Crystal record: CaAg5Si (P4/mmm)

This crystal was built from CaPd5Si (P4/mmm) by replacing Pd by Ag.

How was it computed?
We optimised the atoms and lattice with plane-wave r2SCAN in our DFT code, keeping the symmetry. We then ran the hybrid HSE06 (our DFT code) on the result. For comparison we relaxed it with PBEsol (our DFT code) and the machine-learned potential SevenNet-l3i5.

Computing times, on virtual CPUs of a shared AMD EPYC server
Method | k-points | One run
r2SCAN (our DFT code) | 9×9×5 | 46 s on 1 CPU
PBEsol (our DFT code) | 9×9×5 | 25 s on 1 CPU
SCAN (VASP) | 9×9×5 | not given
HSE06 (our DFT code) | 7×7×4 | 40 s on 4 CPUs
HSE12s (our DFT code) | 7×7×4 | 49 s on 4 CPUs
SevenNet-l3i5 | n/a | under 1 s on 1 CPU
One run is the wall time to compute the 7-atom cell from scratch, at fixed geometry with those k-points, plus any analysis of its bands, orbitals and charges, which differs between methods.

HSE06 tends to make a metal's bands too wide and its moments too large, so a GGA is often nearer to measurement. The density of states is a broadened average over interpolated bands, and can be 20% or more from the value at the Fermi level itself.

Where are the atoms?
The crystal is tetragonal (P4/mmm). Its primitive cell in fractional coordinates:
a, b, c = 4.42, 4.42, 6.997 Å; α, β, γ = 90°, 90°, 90°
Si 0.5 0.5 0.5
Ca 0 0 0
Ag 0.5 0.5 0
Ag 0 0.5 0.2984
Ag 0 0.5 0.7016
Ag 0.5 0 0.2984
Ag 0.5 0 0.7016

What is known of its stability?
At 0 K, PBEsol finds an imaginary vibration in a supercell of 126 atoms, which may only come from too few k-points, though PBEsol in the program VASP finds no imaginary vibration at the zone centre. In r2SCAN it is unstable against its elements.

What does the calculation predict?
Property | r2SCAN | HSE06 | PBEsol | SevenNet-l3i5
Formation energy (eV/atom) | 0.048 | n/a | −0.001 | −0.023
Volume per atom (Å³) | 19.53 | n/a | 18.84 | 20.25
Bulk modulus (GPa) | n/a | n/a | 80 | 58
Density of states at E_F (states/eV per atom) | 0.31 | 0.23 | 0.34 | n/a
Highest phonon at Γ (cm⁻¹) | n/a | n/a | 273 | 240

It has no band gap in r2SCAN. It has none in HSE06 or HSE12s either. MN12-L in the program VASP has no result, as it failed a test of convergence.